Relaxed structures: WMoRh2Co4

One point defect at a time was put into WMoRh2Co4: W vacancy; Co-on-W antisite; Rh-on-W antisite. The perfect cell has 32 atoms. Its lattice was held, and the atoms relaxed.

WMoRh2Co4 (Amm2), spin-polarized, relaxed in r2SCAN:
{"group": "Amm2", "cell": {"a": 4.213, "b": 5.237, "c": 9.053}, "sites": [["Co", "2a", 0, 0, 0.8327], ["Co", "2b", 0.5, 0, 0.1638], ["Co", "4d", 0, 0.2454, 0.0868], ["Mo", "2b", 0.5, 0, 0.6668], ["Rh", "4e", 0.5, 0.2456, 0.9182], ["W", "2a", 0, 0, 0.3267]]}

A neutral W vacancy in WMoRh2Co4 (Amm2), 32-atom cell, spin-polarized, relaxed in r2SCAN:
{"group": "Cmm2", "cell": {"a": 8.426, "b": 10.474, "c": 9.053}, "sites": [["Co", "2a", 0, 0, 0.1628], ["Co", "2b", 0, 0.5, 0.1688], ["Co", "4c", 0.25, 0.25, 0.3375], ["Co", "4d", 0.2427, 0, 0.8334], ["Co", "4e", 0, 0.123, 0.9101], ["Co", "4e", 0, 0.1252, 0.4105], ["Co", "4e", 0, 0.2531, 0.6643], ["Co", "4e", 0, 0.3709, 0.4175], ["Co", "4e", 0, 0.3809, 0.9119], ["Mo", "4c", 0.25, 0.25, 0.8325], ["Mo", "4d", 0.2498, 0.5, 0.3347], ["Rh", "8f", 0.245, 0.1246, 0.5855], ["Rh", "8f", 0.2488, 0.3771, 0.0822], ["W", "2b", 0, 0.5, 0.6718], ["W", "4e", 0, 0.2473, 0.1732]]}

A neutral W vacancy in WMoRh2Co4 (Amm2), 32-atom cell, spin-polarized, relaxed in PBEsol:
{"group": "Cmm2", "cell": {"a": 8.265, "b": 10.421, "c": 9.023}, "sites": [["Co", "2a", 0, 0, 0.1655], ["Co", "2b", 0, 0.5, 0.1692], ["Co", "4c", 0.25, 0.25, 0.3381], ["Co", "4d", 0.2481, 0.5, 0.8349], ["Co", "4e", 0, 0.1228, 0.9121], ["Co", "4e", 0, 0.1275, 0.4119], ["Co", "4e", 0, 0.253, 0.6659], ["Co", "4e", 0, 0.3718, 0.4163], ["Co", "4e", 0, 0.3788, 0.9144], ["Mo", "4c", 0.25, 0.25, 0.8316], ["Mo", "4d", 0.2496, 0, 0.3351], ["Rh", "8f", 0.2453, 0.1261, 0.5828], ["Rh", "8f", 0.2492, 0.3787, 0.08], ["W", "2b", 0, 0.5, 0.6734], ["W", "4e", 0, 0.2476, 0.1727]]}

A neutral Co-on-W antisite in WMoRh2Co4 (Amm2), 32-atom cell, spin-polarized, relaxed in r2SCAN:
{"group": "Cmm2", "cell": {"a": 8.426, "b": 10.474, "c": 9.053}, "sites": [["Co", "2a", 0, 0, 0.1655], ["Co", "2a", 0, 0, 0.6747], ["Co", "2b", 0, 0.5, 0.1674], ["Co", "4c", 0.25, 0.25, 0.337], ["Co", "4d", 0.2485, 0, 0.8341], ["Co", "4e", 0, 0.1223, 0.9102], ["Co", "4e", 0, 0.1256, 0.4143], ["Co", "4e", 0, 0.2489, 0.6661], ["Co", "4e", 0, 0.3715, 0.4149], ["Co", "4e", 0, 0.3783, 0.9134], ["Mo", "4c", 0.25, 0.25, 0.833], ["Mo", "4d", 0.249, 0.5, 0.3339], ["Rh", "8f", 0.249, 0.126, 0.5833], ["Rh", "8f", 0.2495, 0.3773, 0.0819], ["W", "2b", 0, 0.5, 0.6724], ["W", "4e", 0, 0.2486, 0.1728]]}

A neutral Co-on-W antisite in WMoRh2Co4 (Amm2), 32-atom cell, spin-polarized, relaxed in PBEsol:
{"group": "Cmm2", "cell": {"a": 8.265, "b": 10.421, "c": 9.023}, "sites": [["Co", "2a", 0, 0, 0.1674], ["Co", "2a", 0, 0, 0.6752], ["Co", "2b", 0, 0.5, 0.1683], ["Co", "4c", 0.25, 0.25, 0.3376], ["Co", "4d", 0.249, 0, 0.8348], ["Co", "4e", 0, 0.1224, 0.911], ["Co", "4e", 0, 0.1268, 0.4138], ["Co", "4e", 0, 0.2503, 0.6668], ["Co", "4e", 0, 0.3722, 0.4153], ["Co", "4e", 0, 0.3778, 0.9134], ["Mo", "4c", 0.25, 0.25, 0.8327], ["Mo", "4d", 0.2494, 0.5, 0.3335], ["Rh", "8f", 0.2481, 0.1266, 0.5821], ["Rh", "8f", 0.2498, 0.1218, 0.0801], ["W", "2b", 0, 0.5, 0.674], ["W", "4e", 0, 0.2492, 0.1743]]}

A neutral Rh-on-W antisite in WMoRh2Co4 (Amm2), 32-atom cell, spin-polarized, relaxed in r2SCAN:
{"group": "Cmm2", "cell": {"a": 8.426, "b": 10.474, "c": 9.053}, "sites": [["Co", "2a", 0, 0, 0.1671], ["Co", "2b", 0, 0.5, 0.1679], ["Co", "4c", 0.25, 0.25, 0.3363], ["Co", "4d", 0.2489, 0.5, 0.8341], ["Co", "4e", 0, 0.1234, 0.914], ["Co", "4e", 0, 0.1268, 0.4139], ["Co", "4e", 0, 0.2496, 0.6667], ["Co", "4e", 0, 0.3717, 0.4137], ["Co", "4e", 0, 0.3783, 0.9135], ["Mo", "4c", 0.25, 0.25, 0.8337], ["Mo", "4d", 0.2488, 0.5, 0.3331], ["Rh", "2a", 0, 0, 0.6719], ["Rh", "8f", 0.2478, 0.3739, 0.5825], ["Rh", "8f", 0.2491, 0.3773, 0.082], ["W", "2b", 0, 0.5, 0.6726], ["W", "4e", 0, 0.2492, 0.1721]]}

A neutral Rh-on-W antisite in WMoRh2Co4 (Amm2), 32-atom cell, spin-polarized, relaxed in PBEsol:
{"group": "Cmm2", "cell": {"a": 8.265, "b": 10.421, "c": 9.023}, "sites": [["Co", "2a", 0, 0, 0.1681], ["Co", "2b", 0, 0.5, 0.1691], ["Co", "4c", 0.25, 0.25, 0.337], ["Co", "4d", 0.2492, 0.5, 0.8348], ["Co", "4e", 0, 0.1237, 0.9141], ["Co", "4e", 0, 0.1272, 0.4133], ["Co", "4e", 0, 0.2503, 0.6677], ["Co", "4e", 0, 0.3726, 0.4138], ["Co", "4e", 0, 0.3778, 0.9134], ["Mo", "4c", 0.25, 0.25, 0.8334], ["Mo", "4d", 0.2497, 0.5, 0.3326], ["Rh", "2a", 0, 0, 0.6738], ["Rh", "8f", 0.2492, 0.3732, 0.5811], ["Rh", "8f", 0.2498, 0.3782, 0.0803], ["W", "2b", 0, 0.5, 0.6745], ["W", "4e", 0, 0.2494, 0.1741]]}
